Ti4FeC2N3 (R3m)

This crystal was modelled from Ti4CrC2N3 (R3m; itself made from TiN by substitution) by replacing Cr by V, then replacing V by Fe.

Structure relaxed by r2SCAN in the program VASP. Also run on that structure: RPA@r2SCAN (VASP). Relaxed separately: PBEsol (VASP).

Computing times, on virtual CPUs of a shared Intel Xeon server
Method | k-points | One run
r2SCAN (VASP) | 12×12×12 | not given
PBEsol (VASP) | 12×12×12 | not given
TM (VASP) | 12×12×12 | not given
revTPSS (VASP) | 12×12×12 | not given
RPA@r2SCAN (VASP) | n/a | not given
PBEsol+DMFT (w2dynamics) | 12×12×12 | 28 min on 16 CPUs
One run is the wall time to compute the 10-atom cell from scratch, at fixed geometry with those k-points, plus any analysis of its bands, orbitals and charges, which differs between methods. The RPA's time for a cell covers about twenty starts of its program, on the primitive cell and several k-meshes, which count as one run. DMFT's k-points and times are for primitive cells, which can have fewer atoms, and one run covers its bands and all the iterations of its loop.

The properties listed below are for a state with no moment on Fe. The formation energy's elemental references include diamond-cubic C. The RPA's numerical error is about 5 meV per atom in a crystal with a clear gap and 15 in one without, or at times three times that, so it doesn't resolve smaller differences. Its formation energies count from magnetic elements whose own energies can be 0.1 to 0.2 eV per atom off. Optical values are for the mean permittivity over polarisations, from direct transitions, broadened by 0.1 eV or more, and lack excitons, local fields and phonons. They have a k-mesh of their own (16×16×16), which can leave them a few per cent off. Free electrons have Gaussian fillings of 0.2 eV here, and an assumed damping of 0.1 eV. In tests on known metals, the reflectance of orange or red light was typically 5 points off, but up to 30 in coloured ones such as copper and gold. In tests on known crystals, the index and extinction at 193 nm were typically 0.1 off, and at times 0.6.

Property | r2SCAN | PBEsol | RPA@r2SCAN
Formation energy (eV/atom) | −1.204 | −1.171 | −1.054
Volume per atom (Å³) | 9.40 | 9.16 | n/a
Reflectance at 589 nm (%) | 48.9 | 49.7 | n/a
Refractive index at 589 nm | 3.29 | 3.45 | n/a
Extinction coefficient at 193 nm | 2.06 | 2.11 | n/a

It has no band gap in r2SCAN. Dynamical mean-field theory (PBEsol+DMFT in w2dynamics; U = 7.2 eV and J = 0.82 eV on Fe d; U = 4.6 eV and J = 0.57 eV on Ti d; a static U of 6 eV on N p) describes the paramagnet at 600 K. Such results depend on U and J, and some true Mott insulators stay metals. The paramagnet is a Fermi liquid. It has a mass enhancement of 1.1 and no large unscreened d moment.

At 0 K, the machine-learned potential PET-OMat-S finds no imaginary vibration in a supercell of 40 atoms.

The crystal is trigonal (R3m). Its primitive cell in POSCAR format:
Ti4FeC2N3
1.0
-3.0242 0 0
1.5121 -2.6191 0
1.5121 0.873 11.8708
C N Ti Fe
2 3 4 1
Direct
0.2023 0.1011 0.3034
0.3922 0.6961 0.0883
0.5892 0.2946 0.8838
0.8059 0.903 0.7089
0.0091 0.5046 0.5137
0.9905 0.9953 0.9858
0.4126 0.2063 0.6189
0.6025 0.8013 0.4038
0.798 0.399 0.1969
0.1976 0.5988 0.7965